Relaxed structures: CrBO3

In CrBO3, every Cr atom was replaced by V or Fe. Each began in the structure of CrBO3, and the atoms and the lattice relaxed within its symmetry.

VBO3 (R-3c), spin-polarized, relaxed in PBEsol:
{"group": "R-3c", "cell": {"a": 4.596, "c": 14.383}, "sites": [["B", "6a", 0, 0, 0.25], ["O", "18e", 0, 0.301, 0.75], ["V", "6b", 0, 0, 0]]}

FeBO3 (R-3c), spin-polarized, not the ground state, relaxed in PBEsol:
{"group": "R-3c", "cell": {"a": 4.639, "c": 14.412}, "sites": [["B", "6a", 0, 0, 0.25], ["Fe", "6b", 0, 0, 0], ["O", "18e", 0, 0.2977, 0.75]]}

VBO3 (R-3c), held on the lattice of CrBO3, spin-polarized, relaxed in PBEsol:
{"group": "R-3c", "cell": {"a": 4.568, "c": 14.169}, "sites": [["B", "6a", 0, 0, 0.25], ["O", "18e", 0, 0.3017, 0.75], ["V", "6b", 0, 0, 0]]}
